Relaxed structures: MgIn2Sb

Films of MgIn2Sb with (010) faces were cut to different thicknesses. Each has the bulk's composition, and bare surfaces. Indices refer to the conventional cell of the ordered crystal (Cm). The in-plane lattice was held at the bulk's, and all atoms relaxed.

The (010) surface of MgIn2Sb (Cm), 4.1 Å film, relaxed in PBEsol (VASP):
8
Lattice="9.346 0.0053 0 -1.441 5.3008 0 0 0 15.0534" pbc="T T F"
In 6.506 3.507 5.971
Sb 1.46 1.879 6.388
Mg 8.115 1.059 6.813
In -0.27 4.167 7.396
In 5.124 1.519 7.657
Mg 2.721 3.707 8.241
Sb 5.412 4.532 8.666
In 2.553 0.854 9.082

The (010) surface of MgIn2Sb (Cm), 6.2 Å film, relaxed in PBEsol (VASP):
12
Lattice="9.346 0.0053 0 -1.441 5.3008 0 0 0 17.1068" pbc="T T F"
Sb 0.512 2.227 6.244
In 7.038 3.804 6.403
Mg 2.413 4.26 6.781
In 6.016 0.874 6.869
Mg 8.576 0.888 8.553
In 2.395 1.389 8.553
Sb 4.632 3.255 8.553
In -0.132 3.975 8.553
In 6.016 0.874 10.237
Mg 2.413 4.26 10.325
In 7.038 3.804 10.704
Sb 0.512 2.227 10.863

The (010) surface of MgIn2Sb (Cm), 8.2 Å film, relaxed in PBEsol (VASP):
16
Lattice="9.346 0.0053 0 -1.441 5.3008 0 0 0 19.1602" pbc="T T F"
In 4.584 1.354 5.953
Sb 1.445 1.002 6.553
In 7.454 3.787 7.242
Mg 1.412 3.86 7.244
Sb 4.342 4.114 7.47
Mg 8.919 1.5 8.728
In 5.929 1.371 9.004
In 2.928 1.588 8.982
In 0.536 4.018 10.157
In 6.881 4.241 10.178
Mg 3.526 4.148 10.432
Sb 0.39 1.461 11.69
In 3.501 1.134 11.918
Mg 6.806 1.213 11.917
Sb 5.398 3.655 12.608
In -0.81 4.002 13.207

The (010) surface of MgIn2Sb (Cm), 10.3 Å film, relaxed in PBEsol (VASP):
20
Lattice="9.346 0.0053 0 -1.441 5.3008 0 0 0 21.2137" pbc="T T F"
Sb 1.799 0.868 6.193
In 7.536 3.811 6.269
In 4.985 1.817 6.52
Mg 2.04 3.803 7.111
Mg 8.583 1.254 7.704
Sb 4.825 4.643 7.973
In 2.918 1.347 9.02
In -0.312 4.01 8.983
In 5.685 0.986 10.607
Sb 0.017 1.257 10.607
In 6.294 3.804 10.607
Mg 2.307 3.906 10.607
In 2.918 1.347 12.193
In -0.312 4.01 12.23
Sb 4.825 4.643 13.241
Mg 8.583 1.254 13.51
Mg 2.04 3.803 14.103
In 4.985 1.817 14.694
In 7.536 3.811 14.944
Sb 1.799 0.868 15.02
